Tetragonal TiMoSb from first principles

This crystal was built from TiNbSb (I4mm) by replacing Nb by Mo.

The geometry is from r2SCAN (our DFT code, 500 eV cutoff) under symmetry constraints. Values from the hybrid HSE06 (our DFT code) follow a separate relaxation.

Computing times, on virtual CPUs of a shared AMD EPYC server
Method | k-points | One run
r2SCAN (our DFT code) | 11×11×11 | 41 s on 1 CPU
r2SCAN+SOC (our DFT code) | 11×11×11 | 47 s on 1 CPU
HSE06 (our DFT code) | 9×9×9 | 26 s on 4 CPUs
RPA@r2SCAN (VASP) | n/a | not given
One run is the wall time to compute the 3-atom cell from scratch, at fixed geometry with those k-points, plus any analysis of its bands, orbitals and charges, which differs between methods. The RPA's time for a cell covers about twenty starts of its program, on the primitive cell and several k-meshes, which count as one run.

The plasma energy is the unscreened one, from the bands' slopes on the Fermi surface, which was sampled on a fine grid of its own, and not on the k-mesh. It is not the plasmon's energy, which is shifted by transitions between bands. Among metals that have been measured, Drude fits to optical data mostly come within 10% of such values for simple and noble metals. They are up to about 40% lower for transition metals and their compounds, and lower still for strongly correlated ones. The mean over directions is a root mean square. The resistivity is only the part that phonons cause in a perfect, ordered crystal, by the Boltzmann equation with harmonic phonons and no thermal expansion. In tests, half of 74 compounds measured 1.1 to 2 times r2SCAN's value, or 1.2 to 2.1 times PBEsol's, in part from their defects. A quarter measured more, carbides often several times as much, and a few about a third less than was computed. With a mean free path under about 3 nm a real metal's resistivity begins to saturate. That is left out, and may be why PBEsol puts titanium's and vanadium's about 25% high. Vanadium's is 60% high in r2SCAN, which makes its coupling too strong. The mean over directions is the inverse of the mean conductivity, and is near a polycrystal's value. HSE06 tends to make a metal's bands too wide and its moments too large, so a GGA is often nearer to measurement.

The crystal is tetragonal (I4mm). Its primitive cell in extended XYZ format, in Å:
3
Lattice="0 -3.4529 0 -3.4529 0 0 1.7264 -1.7264 -4.3851" pbc="T T T"
Ti 0 -3.453 -0.028
Mo -1.726 -1.726 -1.388
Sb 0 -3.453 -2.878

At 0 K, r2SCAN finds no imaginary vibration in a supercell of 192 atoms. The RPA's numerical error is about 5 meV per atom in a crystal with a clear gap and 15 in one without, or at times three times that, so it doesn't resolve smaller differences. In RPA@r2SCAN (VASP), at the r2SCAN geometry, this crystal's formation energy from the elements is −0.218 eV/atom.

Property | r2SCAN | HSE06
Formation energy (eV/atom) | −0.184 | −0.210
Volume per atom (Å³) | 17.43 | 17.10
Resistivity from phonons at 300 K (mean over directions), in μΩ cm | 59.0 | n/a
Drude plasma energy (mean over directions), in eV | 5.04 | n/a

It has no band gap in r2SCAN, and the states at the Fermi level are mainly Ti d and Mo d. It has none in HSE06 either.